Relaxed structures: GaAlNP

In GaAlNP, every P atom was replaced by As or Sb. Each began in the structure of GaAlNP, and the atoms and the lattice relaxed within its symmetry.

GaAlNP (P-4m2), relaxed in vdW-DF3-opt1 (Quantum ESPRESSO):
{"group": "P-4m2", "cell": {"a": 3.514, "c": 9.877}, "sites": [["Al", "2g", 0, 0.5, 0.6502], ["Ga", "2g", 0, 0.5, 0.1482], ["N", "2e", 0, 0, 0.2552], ["P", "1b", 0.5, 0.5, 0], ["P", "1c", 0.5, 0.5, 0.5]]}

GaAlNP (P-4m2), relaxed in LDA (VASP):
{"group": "P-4m2", "cell": {"a": 3.475, "c": 9.775}, "sites": [["Al", "2g", 0, 0.5, 0.6511], ["Ga", "2g", 0, 0.5, 0.1486], ["N", "2e", 0, 0, 0.2546], ["P", "1b", 0.5, 0.5, 0], ["P", "1c", 0.5, 0.5, 0.5]]}

GaAlNAs (P-4m2), relaxed in PBEsol (our DFT code):
{"group": "P-4m2", "cell": {"a": 3.557, "c": 10.106}, "sites": [["Al", "2g", 0, 0.5, 0.6567], ["As", "1b", 0.5, 0.5, 0], ["As", "1c", 0.5, 0.5, 0.5], ["Ga", "2g", 0, 0.5, 0.1538], ["N", "2e", 0, 0, 0.2555]]}

GaAlNAs (P-4m2), relaxed in vdW-DF3-opt1 (Quantum ESPRESSO):
{"group": "P-4m2", "cell": {"a": 3.568, "c": 10.121}, "sites": [["Al", "2g", 0, 0.5, 0.6553], ["As", "1b", 0.5, 0.5, 0], ["As", "1c", 0.5, 0.5, 0.5], ["Ga", "2g", 0, 0.5, 0.1527], ["N", "2e", 0, 0, 0.2556]]}

GaAlNAs (P-4m2), relaxed in LDA (VASP):
{"group": "P-4m2", "cell": {"a": 3.53, "c": 10.046}, "sites": [["Al", "2g", 0, 0.5, 0.6574], ["As", "1b", 0.5, 0.5, 0], ["As", "1c", 0.5, 0.5, 0.5], ["Ga", "2g", 0, 0.5, 0.1534], ["N", "2e", 0, 0, 0.2547]]}

GaAlNAs (P-4m2), relaxed in HSE06 (our DFT code):
{"group": "P-4m2", "cell": {"a": 3.577, "c": 10.028}, "sites": [["Al", "2g", 0, 0.5, 0.6538], ["As", "1b", 0.5, 0.5, 0], ["As", "1c", 0.5, 0.5, 0.5], ["Ga", "2g", 0, 0.5, 0.1543], ["N", "2e", 0, 0, 0.2564]]}

GaAlNSb (P-4m2), unstable to distortion according to a learned potential, relaxed in PBEsol (our DFT code):
{"group": "P-4m2", "cell": {"a": 3.245, "c": 13.864}, "sites": [["Al", "2g", 0, 0.5, 0.6604], ["Ga", "2g", 0, 0.5, 0.1839], ["N", "2e", 0, 0, 0.278], ["Sb", "1b", 0.5, 0.5, 0], ["Sb", "1c", 0.5, 0.5, 0.5]]}

GaAlNSb (P-4m2), unstable to distortion according to a learned potential, relaxed in vdW-DF3-opt1 (Quantum ESPRESSO):
{"group": "P-4m2", "cell": {"a": 3.269, "c": 13.928}, "sites": [["Al", "2g", 0, 0.5, 0.6593], ["Ga", "2g", 0, 0.5, 0.1842], ["N", "2e", 0, 0, 0.2801], ["Sb", "1b", 0.5, 0.5, 0], ["Sb", "1c", 0.5, 0.5, 0.5]]}

GaAlNSb (P-4m2), unstable to distortion according to a learned potential, relaxed in LDA (VASP):
{"group": "P-4m2", "cell": {"a": 3.226, "c": 13.756}, "sites": [["Al", "2g", 0, 0.5, 0.6606], ["Ga", "2g", 0, 0.5, 0.1839], ["N", "2e", 0, 0, 0.2776], ["Sb", "1b", 0.5, 0.5, 0], ["Sb", "1c", 0.5, 0.5, 0.5]]}

GaAlNSb (P-4m2), unstable to distortion according to a learned potential, relaxed in HSE06 (our DFT code):
{"group": "P-4m2", "cell": {"a": 3.281, "c": 13.639}, "sites": [["Al", "2g", 0, 0.5, 0.6587], ["Ga", "2g", 0, 0.5, 0.1872], ["N", "2e", 0, 0, 0.2803], ["Sb", "1b", 0.5, 0.5, 0], ["Sb", "1c", 0.5, 0.5, 0.5]]}

GaAlNAs (P-4m2), held on the lattice of GaAlNP, relaxed in r2SCAN (our DFT code):
{"group": "P-4m2", "cell": {"a": 3.507, "c": 9.838}, "sites": [["Al", "2g", 0, 0.5, 0.6556], ["As", "1b", 0.5, 0.5, 0], ["As", "1c", 0.5, 0.5, 0.5], ["Ga", "2g", 0, 0.5, 0.1544], ["N", "2e", 0, 0, 0.2561]]}

GaAlNAs (P-4m2), held on the lattice of GaAlNP, relaxed in PBEsol (our DFT code):
{"group": "P-4m2", "cell": {"a": 3.502, "c": 9.834}, "sites": [["Al", "2g", 0, 0.5, 0.6578], ["As", "1b", 0.5, 0.5, 0], ["As", "1c", 0.5, 0.5, 0.5], ["Ga", "2g", 0, 0.5, 0.155], ["N", "2e", 0, 0, 0.2557]]}

GaAlNAs (P-4m2), held on the lattice of GaAlNP, relaxed in vdW-DF3-opt1 (Quantum ESPRESSO):
{"group": "P-4m2", "cell": {"a": 3.514, "c": 9.877}, "sites": [["Al", "2g", 0, 0.5, 0.6563], ["As", "1b", 0.5, 0.5, 0], ["As", "1c", 0.5, 0.5, 0.5], ["Ga", "2g", 0, 0.5, 0.1537], ["N", "2e", 0, 0, 0.2556]]}

GaAlNAs (P-4m2), held on the lattice of GaAlNP, relaxed in LDA (VASP):
{"group": "P-4m2", "cell": {"a": 3.475, "c": 9.775}, "sites": [["Al", "2g", 0, 0.5, 0.6585], ["As", "1b", 0.5, 0.5, 0], ["As", "1c", 0.5, 0.5, 0.5], ["Ga", "2g", 0, 0.5, 0.1548], ["N", "2e", 0, 0, 0.255]]}

GaAlNAs (P-4m2), held on the lattice of GaAlNP, relaxed in HSE06 (our DFT code):
{"group": "P-4m2", "cell": {"a": 3.506, "c": 9.835}, "sites": [["Al", "2g", 0, 0.5, 0.6552], ["As", "1b", 0.5, 0.5, 0], ["As", "1c", 0.5, 0.5, 0.5], ["Ga", "2g", 0, 0.5, 0.1552], ["N", "2e", 0, 0, 0.2562]]}
